Relaxed structures: InGa2As3

One point defect at a time was put into strained InGa2As3: As vacancy (next to 1 Ga and 3 In); In vacancy; Ga-on-In antisite. The perfect cell has 24 atoms. Its lattice was held, and the atoms relaxed.

A neutral As vacancy (next to 1 Ga and 3 In) in InGa2As3 (Cm), under +0.8% of biaxial strain in the (10-10) plane ({211} on the underlying cubic axes), 24-atom cell, spin-polarized, relaxed in PBEsol:
23
Lattice="-4.1366 0.0152 7.0627 -4.1366 -0.0152 -7.0627 4.1366 -10.1716 -0.0218" pbc="T T T"
In -2.344 -3.443 -5.695
Ga -2.088 -10.097 -3.558
As -2.044 -7.59 -3.536
In -4.137 -3.405 -2.691
In 0 -3.452 -2.351
As -4.137 -0.712 -2.392
Ga -2.094 -6.763 -1.173
As -2.133 -4.31 -1.144
As 0 -7.631 -0.072
Ga -4.137 -10.089 -0.028
As -4.137 -7.621 -0.025
Ga -4.137 -0.017 0.01
As -6.23 -0.738 1.183
As -2.043 -0.738 1.183
In -1.792 -3.427 1.368
Ga 0 -7.097 2.319
Ga -4.137 -6.762 2.309
As -4.137 -4.315 2.276
Ga -2.049 -10.082 3.505
As -2.093 -7.575 3.527
As -4.137 -0.738 4.703
Ga -2.042 -6.748 5.89
As -2.004 -4.295 5.918

A neutral In vacancy in InGa2As3 (Cm), under +0.8% of biaxial strain in the (10-10) plane ({211} on the underlying cubic axes), 24-atom cell, relaxed in PBEsol:
23
Lattice="-4.1366 0.0152 7.0627 -4.1366 -0.0152 -7.0627 4.1366 -10.1716 -0.0218" pbc="T T T"
In -2.141 -3.463 -5.938
Ga 0 -6.882 -4.72
Ga -2.048 -10.174 -3.534
Ga 2.048 -10.174 -3.534
As -2.071 -7.659 -3.535
In 0 -3.479 -2.267
As -4.137 -0.797 -2.348
As -2.403 -4.286 -1.398
Ga -2.091 -6.746 -1.199
Ga -4.137 -10.127 -0.025
Ga 0 -10.086 -0.049
As -4.137 -7.644 -0.031
As 0 -7.537 -0.023
In -1.996 -3.448 1.124
As -6.197 -0.75 1.168
As -2.076 -0.75 1.168
As -4.137 -4.398 2.338
Ga 0 -6.756 2.372
As 0 -4.286 2.743
As -2.065 -7.644 3.528
As -4.137 -0.772 4.702
As -1.734 -4.271 5.664
Ga -2.046 -6.731 5.864

A neutral Ga-on-In antisite in InGa2As3 (Cm), under +0.8% of biaxial strain in the (10-10) plane ({211} on the underlying cubic axes), 24-atom cell, relaxed in PBEsol:
24
Lattice="-4.1366 0.0152 7.0627 -4.1366 -0.0152 -7.0627 4.1366 -10.1716 -0.0218" pbc="T T T"
Ga 0 -6.86 -4.717
Ga -2.052 -10.145 -3.539
Ga 2.052 -10.145 -3.539
As -2.06 -7.661 -3.543
Ga -4.137 -3.404 -2.357
As -4.137 -0.87 -2.357
Ga -2.082 -6.808 -1.198
As -2.154 -4.33 -1.241
Ga -4.137 -10.099 -0.021
Ga 0 -10.104 -0.04
As -4.137 -7.625 -0.023
As 0 -7.596 -0.032
In -6.209 -3.366 1.176
In -2.065 -3.366 1.176
As -6.203 -0.715 1.169
As -2.07 -0.715 1.169
As -4.137 -4.388 2.339
Ga 0 -6.833 2.361
As 0 -4.339 2.438
As -2.076 -7.646 3.52
In -4.137 -3.361 4.711
As -4.137 -0.717 4.703
As -1.982 -4.314 5.822
Ga -2.054 -6.793 5.865
